Relaxed structures: Pt9CuZn2

In Pt9CuZn2, one Zn atom in 8 was replaced by Li, Mg or Ga. All runs used one cell of 48 atoms, in which the atoms and the lattice relaxed.

Pt9CuZn2 (P4/mmm), relaxed in PBEsol:
{"group": "P4/mmm", "cell": {"a": 3.863, "c": 11.594}, "sites": [["Cu", "1c", 0.5, 0.5, 0], ["Pt", "1a", 0, 0, 0], ["Pt", "2e", 0, 0.5, 0.5], ["Pt", "2g", 0, 0, 0.3325], ["Pt", "4i", 0, 0.5, 0.165], ["Zn", "2h", 0.5, 0.5, 0.3322]]}

Pt9CuZn2 (P4/mmm), relaxed in HSE06:
{"group": "P4/mmm", "cell": {"a": 3.882, "c": 11.626}, "sites": [["Cu", "1c", 0.5, 0.5, 0], ["Pt", "1a", 0, 0, 0], ["Pt", "2e", 0, 0.5, 0.5], ["Pt", "2g", 0, 0, 0.3325], ["Pt", "4i", 0, 0.5, 0.1653], ["Zn", "2h", 0.5, 0.5, 0.3324]]}

Li substituting for Zn in Pt9CuZn2 (P4/mmm), 1 in 8, relaxed in r2SCAN:
{"group": "I4mm", "cell": {"a": 7.759, "c": 23.303}, "sites": [["Cu", "2a", 0, 0, 0.2505], ["Cu", "2a", 0, 0, 0.7503], ["Cu", "4b", 0, 0.5, 0.2498], ["Li", "2a", 0, 0, 0.4165], ["Pt", "8c", 0.2493, 0.2493, 0.4163], ["Pt", "8c", 0.2497, 0.2497, 0.2502], ["Pt", "8c", 0.2497, 0.2497, 0.5835], ["Pt", "8d", 0, 0.2492, 0.3329], ["Pt", "8d", 0, 0.2496, 0.4998], ["Pt", "8d", 0, 0.2497, 0.1673], ["Pt", "8d", 0, 0.2498, 0.6675], ["Pt", "8d", 0, 0.2505, 0.9996], ["Pt", "8d", 0, 0.2507, 0.8328], ["Zn", "2a", 0, 0, 0.0835], ["Zn", "2a", 0, 0, 0.5835], ["Zn", "2a", 0, 0, 0.9159], ["Zn", "4b", 0, 0.5, 0.0841], ["Zn", "4b", 0, 0.5, 0.416]]}

Li substituting for Zn in Pt9CuZn2 (P4/mmm), 1 in 8, relaxed in PBEsol:
{"group": "I4mm", "cell": {"a": 7.717, "c": 23.182}, "sites": [["Cu", "2a", 0, 0, 0.2504], ["Cu", "2a", 0, 0, 0.7503], ["Cu", "4b", 0, 0.5, 0.2498], ["Li", "2a", 0, 0, 0.4165], ["Pt", "8c", 0.2492, 0.2492, 0.4163], ["Pt", "8c", 0.2498, 0.2498, 0.2502], ["Pt", "8c", 0.2498, 0.2498, 0.5836], ["Pt", "8d", 0, 0.2492, 0.3329], ["Pt", "8d", 0, 0.2495, 0.4998], ["Pt", "8d", 0, 0.2497, 0.1674], ["Pt", "8d", 0, 0.2499, 0.6676], ["Pt", "8d", 0, 0.2505, 0.9996], ["Pt", "8d", 0, 0.2507, 0.8327], ["Zn", "2a", 0, 0, 0.0835], ["Zn", "2a", 0, 0, 0.5835], ["Zn", "2a", 0, 0, 0.9159], ["Zn", "4b", 0, 0.5, 0.084], ["Zn", "4b", 0, 0.5, 0.4161]]}

Li substituting for Zn in Pt9CuZn2 (P4/mmm), 1 in 8, relaxed in HSE06:
{"group": "I4mm", "cell": {"a": 7.752, "c": 23.253}, "sites": [["Cu", "2a", 0, 0, 0.2504], ["Cu", "2a", 0, 0, 0.7504], ["Cu", "4b", 0, 0.5, 0.2498], ["Li", "2a", 0, 0, 0.4166], ["Pt", "8c", 0.249, 0.249, 0.4163], ["Pt", "8c", 0.2497, 0.2497, 0.2502], ["Pt", "8c", 0.2497, 0.2497, 0.5835], ["Pt", "8d", 0, 0.249, 0.333], ["Pt", "8d", 0, 0.2494, 0.4998], ["Pt", "8d", 0, 0.2495, 0.1672], ["Pt", "8d", 0, 0.2498, 0.6675], ["Pt", "8d", 0, 0.2507, 0.9996], ["Pt", "8d", 0, 0.2509, 0.8329], ["Zn", "2a", 0, 0, 0.0832], ["Zn", "2a", 0, 0, 0.5836], ["Zn", "2a", 0, 0, 0.916], ["Zn", "4b", 0, 0.5, 0.084], ["Zn", "4b", 0, 0.5, 0.4161]]}

Mg substituting for Zn in Pt9CuZn2 (P4/mmm), 1 in 8, relaxed in r2SCAN:
{"group": "I4mm", "cell": {"a": 7.774, "c": 23.328}, "sites": [["Cu", "2a", 0, 0, 0.2503], ["Cu", "2a", 0, 0, 0.75], ["Cu", "4b", 0, 0.5, 0.2493], ["Mg", "2a", 0, 0, 0.4163], ["Pt", "8c", 0.2486, 0.2486, 0.9163], ["Pt", "8c", 0.25, 0.25, 0.7499], ["Pt", "8c", 0.25, 0.25, 0.0838], ["Pt", "8d", 0, 0.2496, 0.1674], ["Pt", "8d", 0, 0.2498, 0.6674], ["Pt", "8d", 0, 0.2498, 0.0001], ["Pt", "8d", 0, 0.2499, 0.8324], ["Pt", "8d", 0, 0.2513, 0.3322], ["Pt", "8d", 0, 0.2515, 0.5005], ["Zn", "2a", 0, 0, 0.0838], ["Zn", "2a", 0, 0, 0.5835], ["Zn", "2a", 0, 0, 0.9161], ["Zn", "4b", 0, 0.5, 0.0846], ["Zn", "4b", 0, 0.5, 0.4161]]}

Mg substituting for Zn in Pt9CuZn2 (P4/mmm), 1 in 8, relaxed in PBEsol:
{"group": "I4mm", "cell": {"a": 7.733, "c": 23.208}, "sites": [["Cu", "2a", 0, 0, 0.2503], ["Cu", "2a", 0, 0, 0.7499], ["Cu", "4b", 0, 0.5, 0.2494], ["Mg", "2a", 0, 0, 0.4164], ["Pt", "8c", 0.2485, 0.2485, 0.9163], ["Pt", "8c", 0.25, 0.25, 0.0838], ["Pt", "8c", 0.25, 0.25, 0.7499], ["Pt", "8d", 0, 0.2496, 0.1674], ["Pt", "8d", 0, 0.2498, 0.0001], ["Pt", "8d", 0, 0.2498, 0.6675], ["Pt", "8d", 0, 0.2498, 0.8323], ["Pt", "8d", 0, 0.2514, 0.3321], ["Pt", "8d", 0, 0.2516, 0.5005], ["Zn", "2a", 0, 0, 0.0838], ["Zn", "2a", 0, 0, 0.5835], ["Zn", "2a", 0, 0, 0.9161], ["Zn", "4b", 0, 0.5, 0.0846], ["Zn", "4b", 0, 0.5, 0.4161]]}

Mg substituting for Zn in Pt9CuZn2 (P4/mmm), 1 in 8, relaxed in HSE06:
{"group": "I4mm", "cell": {"a": 7.768, "c": 23.273}, "sites": [["Cu", "2a", 0, 0, 0.2503], ["Cu", "2a", 0, 0, 0.75], ["Cu", "4b", 0, 0.5, 0.2494], ["Mg", "2a", 0, 0, 0.4163], ["Pt", "8c", 0.2489, 0.2489, 0.9163], ["Pt", "8c", 0.25, 0.25, 0.2499], ["Pt", "8c", 0.25, 0.25, 0.5838], ["Pt", "8d", 0, 0.2496, 0.1673], ["Pt", "8d", 0, 0.2498, 0.6674], ["Pt", "8d", 0, 0.2499, 0.8325], ["Pt", "8d", 0, 0.2499, 0.0001], ["Pt", "8d", 0, 0.2513, 0.3322], ["Pt", "8d", 0, 0.2514, 0.5004], ["Zn", "2a", 0, 0, 0.0836], ["Zn", "2a", 0, 0, 0.5835], ["Zn", "2a", 0, 0, 0.9163], ["Zn", "4b", 0, 0.5, 0.0845], ["Zn", "4b", 0, 0.5, 0.4162]]}

Ga substituting for Zn in Pt9CuZn2 (P4/mmm), 1 in 8, relaxed in r2SCAN:
{"group": "I4mm", "cell": {"a": 7.776, "c": 23.29}, "sites": [["Cu", "2a", 0, 0, 0.2495], ["Cu", "2a", 0, 0, 0.7499], ["Cu", "4b", 0, 0.5, 0.2502], ["Ga", "2a", 0, 0, 0.4162], ["Pt", "8c", 0.2499, 0.2499, 0.5837], ["Pt", "8c", 0.25, 0.25, 0.9163], ["Pt", "8c", 0.25, 0.25, 0.75], ["Pt", "8d", 0, 0.2496, 0.3327], ["Pt", "8d", 0, 0.2497, 0.4999], ["Pt", "8d", 0, 0.2498, 0.0001], ["Pt", "8d", 0, 0.2498, 0.8325], ["Pt", "8d", 0, 0.2502, 0.6674], ["Pt", "8d", 0, 0.2503, 0.1674], ["Zn", "2a", 0, 0, 0.0841], ["Zn", "2a", 0, 0, 0.5843], ["Zn", "2a", 0, 0, 0.9161], ["Zn", "4b", 0, 0.5, 0.0836], ["Zn", "4b", 0, 0.5, 0.4161]]}

Ga substituting for Zn in Pt9CuZn2 (P4/mmm), 1 in 8, relaxed in PBEsol:
{"group": "I4mm", "cell": {"a": 7.735, "c": 23.171}, "sites": [["Cu", "2a", 0, 0, 0.2495], ["Cu", "2a", 0, 0, 0.7499], ["Cu", "4b", 0, 0.5, 0.2501], ["Ga", "2a", 0, 0, 0.4162], ["Pt", "8c", 0.2499, 0.2499, 0.9163], ["Pt", "8c", 0.2499, 0.2499, 0.5837], ["Pt", "8c", 0.25, 0.25, 0.75], ["Pt", "8d", 0, 0.2498, 0.3326], ["Pt", "8d", 0, 0.2498, 0.8324], ["Pt", "8d", 0, 0.2498, 0.0001], ["Pt", "8d", 0, 0.2499, 0.4999], ["Pt", "8d", 0, 0.2502, 0.6675], ["Pt", "8d", 0, 0.2502, 0.1674], ["Zn", "2a", 0, 0, 0.084], ["Zn", "2a", 0, 0, 0.5842], ["Zn", "2a", 0, 0, 0.9161], ["Zn", "4b", 0, 0.5, 0.0837], ["Zn", "4b", 0, 0.5, 0.4162]]}

Ga substituting for Zn in Pt9CuZn2 (P4/mmm), 1 in 8, relaxed in HSE06:
{"group": "I4mm", "cell": {"a": 7.769, "c": 23.241}, "sites": [["Cu", "2a", 0, 0, 0.2494], ["Cu", "2a", 0, 0, 0.7498], ["Cu", "4b", 0, 0.5, 0.2503], ["Ga", "2a", 0, 0, 0.4163], ["Pt", "8c", 0.2499, 0.2499, 0.5837], ["Pt", "8c", 0.2499, 0.2499, 0.4163], ["Pt", "8c", 0.25, 0.25, 0.75], ["Pt", "8d", 0, 0.2493, 0.3329], ["Pt", "8d", 0, 0.2496, 0.4998], ["Pt", "8d", 0, 0.2497, 0.0001], ["Pt", "8d", 0, 0.2498, 0.8325], ["Pt", "8d", 0, 0.2502, 0.6674], ["Pt", "8d", 0, 0.2503, 0.1673], ["Zn", "2a", 0, 0, 0.084], ["Zn", "2a", 0, 0, 0.5843], ["Zn", "2a", 0, 0, 0.9161], ["Zn", "4b", 0, 0.5, 0.0835], ["Zn", "4b", 0, 0.5, 0.4162]]}
